Trigonal Ga5PAsSb3 from first principles

This crystal was modelled from In5PAsSb3 (R3m; itself made from InSb by substitution) by replacing In by Ga.

Structure relaxed by PBEsol in the program VASP. Also run on that structure: the hybrid PBEsol0 (VASP). Relaxed separately: the machine-learned potential PET-OMat-S.

Computing times, on virtual CPUs of a shared server
Method | k-points | One run
PBEsol (VASP) | 8×8×8 | 3.2 min on 8 CPUs
r2SCAN (VASP) | 8×8×8 | 19 min on 6 CPUs
PBEsol0 (VASP) | 4×4×4 | 31 min on 16 CPUs
PET-OMat-S | n/a | under 1 s on 1 CPU
One run is the wall time to compute the 10-atom cell from scratch, at fixed geometry with those k-points, plus any analysis of its bands, orbitals and charges, which differs between methods.

The formation energy's elemental references include orthorhombic P.

The crystal is trigonal (R3m). Its primitive cell in extended XYZ format, in Å:
10
Lattice="2.0844 3.6102 0 -2.0844 3.6102 0 0 -2.4068 17.036" pbc="T T T"
P 0 2.407 0.892
As 0 0 7.609
Ga 0 0 0.234
Ga 0 2.407 13.654
Ga 0 0 10.057
Ga 0 4.814 6.858
Ga 0 2.407 3.248
Sb 0 4.814 14.615
Sb 0 2.407 11.024
Sb 0 4.814 4.213

Property | Method and value
Band gap (eV) | PBEsol gives 0.00, PBEsol0 gives 0.51
Formation energy (eV/atom) | PBEsol gives −0.160, PET-OMat-S gives −0.183
Volume per atom (Å³) | PBEsol gives 25.64, PET-OMat-S gives 26.90
Bulk modulus (GPa) | PET-OMat-S gives 51

It has no band gap in PBEsol.

At 0 K, PET-OMat-S finds no imaginary vibration in a supercell of 40 atoms.